Orthorhombic Cu2PbSnSeTe3 from first principles

This crystal was derived from Cu2CdSnSeTe3 (Cm) by rearranging the Se and Te atoms into a pattern of space group Ama2, then replacing Cd by Pb.

How was it computed?
We optimised the atoms and lattice with plane-wave r2SCAN in VASP, keeping the symmetry. We then ran the hybrid HSE06 (VASP) on the result. For comparison we relaxed it with PBEsol (VASP).

Computing times, on virtual CPUs of a shared Intel Xeon server
Method | k-points | One run
r2SCAN (VASP) | 4×4×4 | not given
r2SCAN (GPAW) | 4×4×4 | 36 min on 8 CPUs
PBEsol (VASP) | 4×4×4 | not given
mBJ (VASP) | 4×4×4 | not given
TASK (GPAW) | 4×4×4 | 21 min on 8 CPUs
PBEsol0 (VASP) | 2×2×2 | not given
HSE06 (VASP) | 4×4×4 | not given
One run is the wall time to compute the 16-atom cell from scratch, at fixed geometry with those k-points, plus any analysis of its bands, orbitals and charges, which differs between methods. HSE06 (VASP) takes its exact exchange from every second k-point along each axis.

Spin-orbit coupling is left out of the properties listed below, though the crystal holds Pb and Te.

Where are the atoms?
Orthorhombic, Ama2 (No. 40), with a = 8.819 Å, b = 9.332 Å, c = 12.008 Å
Cu 4a (0, 0, 0.7412), 4a (0, 0, 0.2253)
Te 8c (0.013, 0.247, 0.3349), 4b (1/4, 0.014, 0.6305)
Pb 4b (1/4, 0.226, 0.0034)
Sn 4b (1/4, 0.250, 0.4906)
Se 4b (3/4, 0.047, 0.1398)

Sn has 1 Se at 2.60 and 3 Te at 2.78 to 2.81 Å.

What does the calculation predict?
Property | Method and value
Band gap (eV) | r2SCAN gives 0.56, HSE06 gives 0.96, PBEsol gives 0.35
Formation energy (eV/atom) | r2SCAN gives −0.212, PBEsol gives −0.110
Volume per atom (Å³) | r2SCAN gives 30.88, PBEsol gives 29.92
Harmonic-mean electron mass (m_e) | r2SCAN gives 0.656
Harmonic-mean hole mass (m_e) | r2SCAN gives 0.58, PBEsol gives 0.54

In r2SCAN the gap is indirect; the valence edge is mainly Te p, Cu d and Se p. The hybrid PBEsol0 in the program VASP disagrees on the band gap, giving 1.55 eV.

What is known of its stability?
At 0 K, the machine-learned potential PET-OMat-S finds it unstable against strain.